Relaxed structures: IrO2

Films of IrO2 with (110) faces were cut to different thicknesses. Each has the bulk's composition, and bare surfaces. The in-plane lattice was held at the bulk's, and all atoms relaxed.

The (110) surface of IrO2 (Pa-3), 3.4 Å film, relaxed in r2SCAN:
12
Lattice="4.8809 0 0 0 6.9027 0 0 0 16.0842" pbc="T T F"
O 1.812 3.382 6.475
O 0.899 6.286 7.083
O 4.047 4.23 7.211
Ir 2.327 5.047 7.209
Ir 2.368 1.852 7.419
O 3.19 0.013 7.673
O 0.749 1.712 8.411
Ir 4.808 6.776 8.665
Ir 4.768 3.582 8.875
O 1.606 4.398 8.874
O 3.34 2.342 9.001
O 4.253 5.247 9.61

The (110) surface of IrO2 (Pa-3), 3.4 Å film, relaxed in r2SCAN+D3(BJ)-ATM:
12
Lattice="4.8742 0 0 0 6.8931 0 0 0 16.0842" pbc="T T F"
O 1.808 3.379 6.473
O 0.895 6.279 7.08
O 4.044 4.218 7.211
Ir 2.326 5.042 7.208
Ir 2.366 1.852 7.418
O 3.184 0.013 7.676
O 0.747 1.71 8.408
Ir 4.803 6.764 8.666
Ir 4.764 3.574 8.876
O 1.607 4.398 8.873
O 3.332 2.337 9.004
O 4.245 5.237 9.611

The (110) surface of IrO2 (Pa-3), 5.2 Å film, relaxed in r2SCAN:
18
Lattice="4.8809 0 0 0 6.9027 0 0 0 17.8034" pbc="T T F"
O 2.197 3.082 6.544
O 4.355 4.3 7.247
Ir 2.596 4.866 7.179
O 1.217 6.516 7.277
Ir 2.225 1.355 7.375
O 3.501 6.824 7.511
O 0.472 1.766 8.063
Ir 0 0 8.902
O 3.153 2.364 8.918
Ir 0 3.451 8.902
O 1.728 4.538 8.886
O 4.409 5.137 9.74
O 1.379 0.079 10.292
Ir 2.656 5.548 10.428
O 3.664 0.387 10.526
Ir 2.285 2.037 10.625
O 0.526 2.602 10.556
O 2.684 3.821 11.26

The (110) surface of IrO2 (Pa-3), 5.2 Å film, relaxed in PBEsol:
18
Lattice="4.8627 0 0 0 6.8769 0 0 0 17.8034" pbc="T T F"
O 2.195 3.075 6.551
Ir 2.591 4.859 7.185
O 4.35 4.295 7.251
O 1.22 6.481 7.277
Ir 2.222 1.351 7.384
O 3.499 6.798 7.497
O 0.459 1.757 8.055
Ir 0 0 8.902
O 3.144 2.372 8.92
Ir 0 3.438 8.902
O 1.719 4.505 8.884
O 4.404 5.12 9.748
O 1.364 0.079 10.307
Ir 2.64 5.526 10.419
O 3.642 0.396 10.526
Ir 2.272 2.018 10.619
O 0.513 2.582 10.552
O 2.668 3.802 11.252

The (110) surface of IrO2 (Pa-3), 5.2 Å film, relaxed in r2SCAN+D3(BJ)-ATM:
18
Lattice="4.8742 0 0 0 6.8931 0 0 0 17.8034" pbc="T T F"
O 2.192 3.079 6.544
O 4.351 4.295 7.247
Ir 2.592 4.861 7.179
O 1.213 6.504 7.275
Ir 2.222 1.353 7.375
O 3.497 6.813 7.511
O 0.469 1.763 8.062
Ir 0 0 8.902
O 3.147 2.361 8.917
Ir 0 3.447 8.902
O 1.727 4.532 8.886
O 4.405 5.13 9.742
O 1.377 0.08 10.293
Ir 2.653 5.54 10.428
O 3.661 0.389 10.529
Ir 2.282 2.032 10.624
O 0.523 2.598 10.556
O 2.683 3.814 11.26

The (110) surface of IrO2 (Pa-3), 6.9 Å film, relaxed in r2SCAN:
24
Lattice="4.8809 0 0 0 6.9027 0 0 0 19.5227" pbc="T T F"
O 1.848 3.439 6.523
O 4.118 4.249 7.227
O 0.887 6.232 7.204
Ir 2.39 1.797 7.319
Ir 2.415 5.089 7.258
O 3.24 0.024 7.748
O 0.557 1.748 7.982
Ir 0.026 6.883 8.822
Ir 4.825 3.493 8.852
O 1.668 4.464 8.949
O 3.151 2.456 8.968
O 4.161 5.196 9.635
O 1.72 6.884 9.888
O 4.109 0.713 10.574
O 0.711 2.721 10.555
Ir 2.384 1.684 10.671
Ir 2.467 5.196 10.701
O 2.997 3.429 11.541
O 0.8 5.153 11.775
Ir 4.831 3.38 12.203
Ir 4.855 0.088 12.265
O 1.678 0.928 12.296
O 3.327 5.848 12.319
O 4.288 1.738 13

The (110) surface of IrO2 (Pa-3), 6.9 Å film, relaxed in r2SCAN+D3(BJ)-ATM:
24
Lattice="4.8742 0 0 0 6.8931 0 0 0 19.5227" pbc="T T F"
O 1.843 3.435 6.523
O 4.114 4.241 7.227
O 0.884 6.225 7.204
Ir 2.387 1.794 7.32
Ir 2.412 5.083 7.259
O 3.235 0.024 7.751
O 0.555 1.746 7.983
Ir 0.026 6.875 8.823
Ir 4.819 3.488 8.853
O 1.667 4.458 8.95
O 3.146 2.454 8.968
O 4.156 5.189 9.635
O 1.719 6.874 9.887
O 4.104 0.712 10.573
O 0.709 2.716 10.555
Ir 2.382 1.682 10.67
Ir 2.463 5.188 10.7
O 2.992 3.424 11.54
O 0.798 5.146 11.772
Ir 4.824 3.376 12.203
Ir 4.849 0.087 12.263
O 1.677 0.929 12.295
O 3.321 5.838 12.319
O 4.28 1.735 13

The (110) surface of IrO2 (Pa-3), 8.6 Å film, relaxed in r2SCAN:
30
Lattice="4.8809 0 0 0 6.9027 0 0 0 21.242" pbc="T T F"
O 1.87 3.424 6.493
O 4.14 4.234 7.236
Ir 2.436 5.076 7.233
O 0.912 6.233 7.209
Ir 2.4 1.78 7.3
O 3.262 0.02 7.733
O 0.588 1.749 8.03
Ir 0.034 6.89 8.833
O 3.157 2.446 8.943
Ir 4.849 3.481 8.878
O 1.69 4.451 8.926
O 4.158 5.195 9.603
O 1.714 0.002 9.903
O 4.145 0.7 10.6
Ir 2.44 1.726 10.621
O 0.736 2.751 10.642
Ir 2.44 5.177 10.621
O 3.167 3.45 11.339
O 0.723 5.159 11.639
O 1.724 1.005 12.299
O 3.191 5.903 12.316
Ir 4.847 3.464 12.409
Ir 0.032 6.873 12.364
O 4.293 1.703 13.212
O 1.619 3.432 13.509
Ir 2.481 1.672 13.942
O 3.969 4.121 14.033
Ir 2.445 5.278 14.009
O 0.741 6.12 14.006
O 3.011 0.027 14.749

The (110) surface of IrO2 (Pa-3), 8.6 Å film, relaxed in PBEsol:
30
Lattice="4.8627 0 0 0 6.8769 0 0 0 21.242" pbc="T T F"
O 1.888 3.413 6.501
Ir 2.439 5.071 7.244
O 0.909 6.214 7.214
Ir 2.401 1.781 7.302
O 4.137 4.215 7.25
O 3.249 0.028 7.732
O 0.576 1.743 8.032
Ir 0.034 6.871 8.833
Ir 4.836 3.463 8.89
O 1.688 4.426 8.941
O 3.152 2.444 8.956
O 4.146 5.179 9.605
O 1.712 0.002 9.898
O 4.135 0.701 10.593
Ir 2.431 1.719 10.621
O 0.728 2.738 10.649
Ir 2.431 5.158 10.621
O 3.151 3.436 11.344
O 0.717 5.136 11.637
O 1.711 0.994 12.286
O 3.175 5.89 12.301
Ir 4.828 3.444 12.409
Ir 0.026 6.853 12.352
O 4.287 1.696 13.21
O 1.614 3.41 13.51
Ir 2.461 1.658 13.94
O 3.954 4.101 14.028
Ir 2.424 5.244 13.998
O 0.726 6.101 13.992
O 2.975 0.026 14.741

The (110) surface of IrO2 (Pa-3), 8.6 Å film, relaxed in r2SCAN+D3(BJ)-ATM:
30
Lattice="4.8742 0 0 0 6.8931 0 0 0 21.242" pbc="T T F"
O 1.865 3.42 6.495
O 4.136 4.227 7.237
Ir 2.433 5.07 7.236
O 0.909 6.227 7.21
Ir 2.396 1.777 7.302
O 3.256 0.019 7.737
O 0.586 1.746 8.032
Ir 0.033 6.881 8.835
O 3.152 2.443 8.944
Ir 4.842 3.476 8.88
O 1.688 4.445 8.927
O 4.153 5.188 9.605
O 1.712 0.002 9.903
O 4.14 0.7 10.599
Ir 2.437 1.723 10.621
O 0.734 2.747 10.643
Ir 2.437 5.17 10.621
O 3.162 3.445 11.339
O 0.721 5.152 11.637
O 1.722 1.004 12.298
O 3.186 5.894 12.315
Ir 4.841 3.459 12.407
Ir 0.032 6.864 12.362
O 4.288 1.7 13.21
O 1.618 3.428 13.505
Ir 2.479 1.67 13.94
O 3.965 4.113 14.032
Ir 2.441 5.269 14.006
O 0.738 6.113 14.005
O 3.009 0.027 14.747
